Orthorhombic TaMoIr2Si2 from first principles

This crystal was modelled from ZrMoIr2Si2 (Pmn21; itself made from TaIrSi by substitution) by replacing Zr by Ta.

Method
Structure relaxed by r2SCAN in the program VASP. Also run on that structure: WC (GPAW). Relaxed separately: PBEsol (VASP) and the machine-learned potential MACE-MPA-0.

Computing times, on virtual CPUs of a shared Intel Xeon server
Method | k-points | One run
r2SCAN (VASP) | 8×5×4 | not given
r2SCAN (GPAW) | 8×5×4 | 11 min on 8 CPUs
PBEsol (VASP) | 8×5×4 | not given
WC (GPAW) | 8×5×4 | 3.7 min on 8 CPUs
SCAN (VASP) | 8×5×4 | not given
MACE-MPA-0 | n/a | under 1 s on 1 CPU
One run is the wall time to compute the 12-atom cell from scratch, at fixed geometry with those k-points, plus any analysis of its bands, orbitals and charges, which differs between methods.

r2SCAN tends to overstate a metal's moments. The density of states is a broadened average over interpolated bands, and can be 20% or more from the value at the Fermi level itself. The spins were started parallel, and another order may lie lower.

Properties
Formation energy (eV/atom): r2SCAN gives −0.726, PBEsol gives −0.711, MACE-MPA-0 gives −0.681
Spin moment per atom (μB): r2SCAN gives 0.15, PBEsol gives 0.09, WC gives 0.10
Volume per atom (Å³): r2SCAN gives 14.49, PBEsol gives 14.30, MACE-MPA-0 gives 14.37
Bulk modulus (GPa): MACE-MPA-0 gives 280
Density of states within 0.4 eV of E_F (states/eV per atom): r2SCAN gives 0.32, PBEsol gives 0.50, WC gives 0.50

It has no band gap in r2SCAN, and the states at the Fermi level are mainly Mo d and Ir d.

Stability
At 0 K, MACE-MPA-0 finds no imaginary vibration in a supercell of 48 atoms.

Structure
The crystal is orthorhombic (Pmn21). Its primitive cell in extended XYZ format, in Å:
12
Lattice="3.8125 0 0 0 6.3414 0 0 0 7.1928" pbc="T T T"
Si 1.906 3.245 0.902
Si 1.906 0.148 2.7
Si 0 6.193 6.297
Si 0 3.097 4.498
Ta 0 4.627 2.366
Ta 1.906 1.714 5.962
Mo 0 1.397 1.207
Mo 1.906 4.944 4.804
Ir 1.906 5.662 0.468
Ir 1.906 2.532 3.145
Ir 0 0.68 4.065
Ir 0 3.81 6.742